Crystal record: Nb3WB4 (Cm)

This crystal was built from NbB (Cmcm) by replacing 25% of the Nb by Ti in an ordered pattern, then replacing Ti by W.

Method
r2SCAN: meta-GGA DFT (our DFT code), gave the structure
HSE06: hybrid DFT (our DFT code), relaxed for itself
PBEsol: plane-wave DFT (our DFT code), relaxed for itself
PET-OMat-S: machine-learned potential, relaxed for itself

Computing times, on virtual CPUs of a shared AMD EPYC server
Method | k-points | One run
r2SCAN (our DFT code) | 8×8×8 | 1.7 min on 1 CPU
PBEsol (our DFT code) | 8×8×8 | 69 s on 1 CPU
r2SCAN+SOC (our DFT code) | 8×8×8 | 2 min on 2 CPUs
MS-PBEl (VASP) | 8×8×8 | not given
HISS (our DFT code) | 7×7×7 | 73 s on 4 CPUs
HSE06 (our DFT code) | 7×7×7 | 1.7 min on 4 CPUs
PET-OMat-S | n/a | under 1 s on 1 CPU
PBEsol+DMFT (w2dynamics) | 8×8×8 | not given
One run is the wall time to compute the 8-atom cell from scratch, at fixed geometry with those k-points, plus any analysis of its bands, orbitals and charges, which differs between methods. DMFT's k-points and times are for primitive cells, which can have fewer atoms, and one run covers its bands and all the iterations of its loop.

HSE06 tends to make a metal's bands too wide and its moments too large, so a GGA is often nearer to measurement. The density of states is a broadened average over interpolated bands, and can be 20% or more from the value at the Fermi level itself.

Structure
The crystal is monoclinic (Cm). Its primitive cell in fractional coordinates:
a, b, c = 4.53, 4.53, 4.627 Å; α, β, γ = 104.69°, 75.31°, 92.01°
B 0.3444 0.9056 0.1182
B 0.8476 0.4024 0.1141
B 0.6541 0.0943 0.8801
B 0.1557 0.5959 0.8801
W 0.1966 0.0534 0.7155
Nb 0.698 0.552 0.708
Nb 0.8016 0.948 0.292
Nb 0.302 0.4484 0.292

Properties
Property | r2SCAN | HSE06 | PBEsol | PET-OMat-S
Formation energy (eV/atom) | −0.755 | −0.821 | −0.766 | −0.678
Volume per atom (Å³) | 11.10 | 10.96 | 10.93 | 11.26
Bulk modulus (GPa) | n/a | 307 | 298 | 274
Density of states at E_F (states/eV per atom) | 0.27 | 0.22 | 0.29 | n/a
Shear modulus (GPa) | n/a | 230 | 216 | 190
Debye temperature from elasticity (K) | n/a | 725 | 703 | 663
Highest phonon at Γ (cm⁻¹) | 646 | 653 | 650 | 621

It has no band gap in r2SCAN, and the states at the Fermi level are mainly Nb d and W d. It has none in HISS or HSE06 either. Dynamical mean-field theory (PBEsol+DMFT in w2dynamics; U = 3 eV and J = 0.48 eV on Nb d) describes the paramagnet at 600 K. Such results depend on U and J. The paramagnet is a Fermi liquid. It has a mass enhancement of 1.0 and no large unscreened d moment.

Stability
At 0 K, r2SCAN finds no imaginary vibration at the zone centre.